Relaxed structures: InAs

One point defect at a time was put into InAs: In vacancy; As vacancy; F interstitial. The perfect cell has 32 atoms. Its lattice was held, and the atoms relaxed.

A neutral In vacancy in InAs (F-43m), 32-atom cell, spin-polarized, relaxed in PBE (VASP):
{"group": "I-43m", "cell": {"a": 12.378}, "sites": [["As", "8c", 0.1085, 0.1085, 0.8915], ["As", "24g", 0.126, 0.126, 0.3731], ["In", "6b", 0, 0, 0.5], ["In", "24g", 0.006, 0.2442, 0.7558]]}

A neutral F interstitial in InAs (F-43m), 32-atom cell, spin-polarized, relaxed in PBE (VASP):
{"group": "I-43m", "cell": {"a": 12.378}, "sites": [["As", "8c", 0.2463, 0.2463, 0.7537], ["As", "12d", 0, 0.25, 0.5], ["As", "12e", 0, 0, 0.2568], ["F", "2a", 0, 0, 0], ["In", "8c", 0.1166, 0.1166, 0.8834], ["In", "24g", 0.1242, 0.3729, 0.6271]]}
